Relaxed structures: Cs2Pb2Cl3IBr2

Biaxial strain was applied to Cs2Pb2Cl3IBr2 in the (001) plane. Positive strain is tensile. Indices refer to the conventional cell of the ordered crystal (Pmm2). The atoms and the rest of the lattice relaxed, so that the only stress is the imposed one.

Cs2Pb2Cl3IBr2 (Pmm2), -1% biaxial strain in the (001) plane, relaxed in PBEsol:
{"group": "Pmm2", "cell": {"a": 5.521, "b": 6.023, "c": 11.642}, "sites": [["Br", "1c", 0.5, 0, 0.7797], ["Br", "1d", 0.5, 0.5, 0.5105], ["Cl", "1b", 0, 0.5, 0.2062], ["Cl", "1b", 0, 0.5, 0.7428], ["Cl", "1d", 0.5, 0.5, 0.0061], ["Cs", "1a", 0, 0, 0.0243], ["Cs", "1a", 0, 0, 0.5512], ["I", "1c", 0.5, 0, 0.2941], ["Pb", "1d", 0.5, 0.5, 0.2474], ["Pb", "1d", 0.5, 0.5, 0.7643]]}

Cs2Pb2Cl3IBr2 (Pmm2), +1% biaxial strain in the (001) plane, relaxed in PBEsol:
{"group": "Pmm2", "cell": {"a": 5.632, "b": 6.145, "c": 11.544}, "sites": [["Br", "1c", 0.5, 0, 0.7743], ["Br", "1d", 0.5, 0.5, 0.5095], ["Cl", "1b", 0, 0.5, 0.2154], ["Cl", "1b", 0, 0.5, 0.7482], ["Cl", "1d", 0.5, 0.5, 0.0063], ["Cs", "1a", 0, 0, 0.0266], ["Cs", "1a", 0, 0, 0.5508], ["I", "1c", 0.5, 0, 0.2834], ["Pb", "1d", 0.5, 0.5, 0.2482], ["Pb", "1d", 0.5, 0.5, 0.764]]}

Cs2Pb2Cl3IBr2 (Pmm2), +2% biaxial strain in the (001) plane, relaxed in PBEsol:
{"group": "Pmm2", "cell": {"a": 5.688, "b": 6.206, "c": 11.509}, "sites": [["Br", "1c", 0.5, 0, 0.7721], ["Br", "1d", 0.5, 0.5, 0.5093], ["Cl", "1b", 0, 0.5, 0.2193], ["Cl", "1b", 0, 0.5, 0.7496], ["Cl", "1d", 0.5, 0.5, 0.0063], ["Cs", "1a", 0, 0, 0.0279], ["Cs", "1a", 0, 0, 0.5513], ["I", "1c", 0.5, 0, 0.2784], ["Pb", "1d", 0.5, 0.5, 0.2486], ["Pb", "1d", 0.5, 0.5, 0.764]]}

Cs2Pb2Cl3IBr2 (Pmm2), +2% biaxial strain in the (001) plane, other dimensions held, relaxed in PBEsol:
{"group": "Pmm2", "cell": {"a": 5.688, "b": 6.206, "c": 11.588}, "sites": [["Br", "1c", 0.5, 0, 0.7718], ["Br", "1d", 0.5, 0.5, 0.5095], ["Cl", "1b", 0, 0.5, 0.218], ["Cl", "1b", 0, 0.5, 0.7489], ["Cl", "1d", 0.5, 0.5, 0.0063], ["Cs", "1a", 0, 0, 0.0292], ["Cs", "1a", 0, 0, 0.5527], ["I", "1c", 0.5, 0, 0.2786], ["Pb", "1d", 0.5, 0.5, 0.248], ["Pb", "1d", 0.5, 0.5, 0.7638]]}
